Mg3S2Te (P3m1)

Mg3S2Te was built from Zn3S2Te (P3m1; itself made from ZnS by substitution) by replacing Zn by Mg.

How was it computed?
LDA: plane-wave DFT (VASP), gave the structure
PBE0: hybrid DFT (VASP), at the LDA geometry
SevenNet-0: machine-learned potential, relaxed for itself
rSCAN: meta-GGA DFT (GPAW), at the LDA geometry

Computing times, on virtual CPUs of a shared server
Method | k-points | One run
LDA (VASP) | 8×8×3 | not given
rSCAN (GPAW) | 8×8×3 | 5.9 min on 2 CPUs
PBE0 (VASP) | 4×4×2 | not given
SevenNet-0 | n/a | under 1 s on 1 CPU
One run is the wall time to compute the 6-atom cell from scratch, at fixed geometry with those k-points, plus any analysis of its bands, orbitals and charges, which differs between methods.

Spin-orbit coupling is left out of the properties listed below, though the crystal holds Te. The formation energy's elemental references include the S8 molecule.

Where are the atoms?
The crystal is trigonal (P3m1). Its primitive cell in POSCAR format:
Mg3S2Te
1.0
-2.0642 -3.5753 0
4.1284 0 0
0 0 10.1995
S Mg Te
2 3 1
Direct
0.6667 0.3333 0.5993
0.3333 0.6667 0.9052
0 0 0.9735
0.6667 0.3333 0.3616
0.3333 0.6667 0.6674
0 0 0.243

What does the calculation predict?
Property | Method and value
Band gap (eV) | LDA gives 1.20, PBE0 gives 2.93, rSCAN gives 1.93
Formation energy (eV/atom) | LDA gives −1.235, SevenNet-0 gives −1.193
Volume per atom (Å³) | LDA gives 25.09, SevenNet-0 gives 26.51
Bulk modulus (GPa) | LDA gives 51, SevenNet-0 gives 43
Harmonic-mean electron mass (m_e) | LDA gives 0.230
Harmonic-mean hole mass (m_e) | LDA gives 0.42
Shear modulus (GPa) | LDA gives 16, SevenNet-0 gives 17
Debye temperature from elasticity (K) | LDA gives 266, SevenNet-0 gives 274
Highest TO phonon at Γ (cm⁻¹) | LDA gives 379, SevenNet-0 gives 346

In LDA the gap is direct; the valence edge is mainly Te p; the conduction edge is mainly S s and Mg s.

What is known of its stability?
At 0 K, LDA finds no imaginary vibration at the zone centre.